Relaxed structures: Li2AgSn

One point defect at a time was put into Li2AgSn: Ag vacancy; Li-on-Sn antisite; Ag-on-Sn antisite. The perfect cell has 32 atoms. Its lattice was held, and the atoms relaxed.

Li2AgSn (Fm-3m), relaxed in r2SCAN (VASP):
{"group": "Fm-3m", "cell": {"a": 6.467}, "sites": [["Ag", "4a", 0, 0, 0], ["Li", "8c", 0.25, 0.25, 0.25], ["Sn", "4b", 0, 0, 0.5]]}

A neutral Ag vacancy in Li2AgSn (Fm-3m), 32-atom cell, relaxed in r2SCAN (VASP):
{"group": "Fm-3m", "cell": {"a": 12.934}, "sites": [["Ag", "4b", 0, 0, 0.5], ["Ag", "24d", 0, 0.25, 0.25], ["Li", "32f", 0.1232, 0.1232, 0.1232], ["Li", "32f", 0.1256, 0.1256, 0.3744], ["Sn", "8c", 0.25, 0.25, 0.25], ["Sn", "24e", 0, 0, 0.2559]]}

A neutral Ag vacancy in Li2AgSn (Fm-3m), 32-atom cell, relaxed in PBEsol (GPAW):
{"group": "Fm-3m", "cell": {"a": 12.858}, "sites": [["Ag", "4b", 0, 0, 0.5], ["Ag", "24d", 0, 0.25, 0.25], ["Li", "32f", 0.1224, 0.1224, 0.1224], ["Li", "32f", 0.1263, 0.1263, 0.3737], ["Sn", "8c", 0.25, 0.25, 0.25], ["Sn", "24e", 0, 0, 0.257]]}

A neutral Li-on-Sn antisite in Li2AgSn (Fm-3m), 32-atom cell, relaxed in r2SCAN (VASP):
{"group": "Fm-3m", "cell": {"a": 12.934}, "sites": [["Ag", "8c", 0.25, 0.25, 0.25], ["Ag", "24e", 0, 0, 0.2476], ["Li", "4b", 0, 0, 0.5], ["Li", "32f", 0.1252, 0.1252, 0.1252], ["Li", "32f", 0.1254, 0.1254, 0.3746], ["Sn", "4a", 0, 0, 0], ["Sn", "24d", 0, 0.25, 0.25]]}

A neutral Li-on-Sn antisite in Li2AgSn (Fm-3m), 32-atom cell, relaxed in PBEsol (GPAW):
{"group": "Fm-3m", "cell": {"a": 12.858}, "sites": [["Ag", "8c", 0.25, 0.25, 0.25], ["Ag", "24e", 0, 0, 0.2469], ["Li", "4b", 0, 0, 0.5], ["Li", "32f", 0.1255, 0.1255, 0.3745], ["Li", "32f", 0.1257, 0.1257, 0.1257], ["Sn", "4a", 0, 0, 0], ["Sn", "24d", 0, 0.25, 0.25]]}

A neutral Ag-on-Sn antisite in Li2AgSn (Fm-3m), 32-atom cell, relaxed in r2SCAN (VASP):
{"group": "Fm-3m", "cell": {"a": 12.934}, "sites": [["Ag", "4b", 0, 0, 0.5], ["Ag", "8c", 0.25, 0.25, 0.25], ["Ag", "24e", 0, 0, 0.2469], ["Li", "32f", 0.1231, 0.1231, 0.3769], ["Li", "32f", 0.1257, 0.1257, 0.1257], ["Sn", "4a", 0, 0, 0], ["Sn", "24d", 0, 0.25, 0.25]]}

A neutral Ag-on-Sn antisite in Li2AgSn (Fm-3m), 32-atom cell, relaxed in PBEsol (GPAW):
{"group": "Fm-3m", "cell": {"a": 12.858}, "sites": [["Ag", "4b", 0, 0, 0.5], ["Ag", "8c", 0.25, 0.25, 0.25], ["Ag", "24e", 0, 0, 0.2468], ["Li", "32f", 0.1223, 0.1223, 0.3777], ["Li", "32f", 0.1258, 0.1258, 0.1258], ["Sn", "4a", 0, 0, 0], ["Sn", "24d", 0, 0.25, 0.25]]}
